SnCdS2 (P-6m2)

SnCdS2 was modelled from SnHgS2 (P-6m2; itself made from InSe by substitution) by replacing Hg by Cd.

Structure relaxed by rev-vdW-DF2 in the program VASP. Also run on that structure: the hybrid PBE0@PBE (GPAW), r2SCAN (VASP) and LDA (GPAW).

Computing times, on virtual CPUs of a shared server
Method | k-points | One run
rev-vdW-DF2 (VASP) | 8×8×2 | not given
LDA (GPAW) | 8×8×2 | 1.9 min on 2 CPUs
r2SCAN (VASP) | 8×8×2 | not given
PBE0@PBE (GPAW) | 4×4×1 | 72 s on 2 CPUs
One run is the wall time to compute the 8-atom cell from scratch, at fixed geometry with those k-points, plus any analysis of its bands, orbitals and charges, which differs between methods.

A machine-learned potential finds that this structure, once disturbed, distorts and gains at least 189 meV per atom. The PBE0@PBE k-mesh misses a band edge, which was reached by a step of 0.22 eV along the rev-vdW-DF2 bands. The formation energy's elemental references include the S8 molecule. In rev-vdW-DF2, the valence edge lies off the points of symmetry and was only roughly located, which at times puts the hole mass 10% or more off.

The crystal is hexagonal (P-6m2). Its primitive cell in extended XYZ format, in Å:
8
Lattice="4.1068 0 0 -2.0534 3.5566 0 0 0 16.5648" pbc="T T T"
S 2.053 1.186 13.317
S 2.053 1.186 3.248
S 0 2.371 10.457
S 0 2.371 6.108
Sn 0 2.371 14.597
Sn 0 2.371 1.968
Cd 0 0 9.987
Cd 0 0 6.578

Cd has 3 S at 2.42 Å; Sn has 3 S at 2.69 Å.

Band gap (eV): rev-vdW-DF2 gives 0.33, PBE0@PBE gives 1.60, r2SCAN gives 0.63, LDA gives 0.22
Formation energy (eV/atom): rev-vdW-DF2 gives −0.353
Volume per atom (Å³): rev-vdW-DF2 gives 30.24
Harmonic-mean electron mass (m_e): rev-vdW-DF2 gives 0.203
Harmonic-mean hole mass (m_e): rev-vdW-DF2 gives 0.87

In rev-vdW-DF2 the gap is indirect; the valence edge is mainly S p. Local-orbital vdW-DF2 in the program SIESTA disagrees on the volume per atom, giving 33.84 Å³.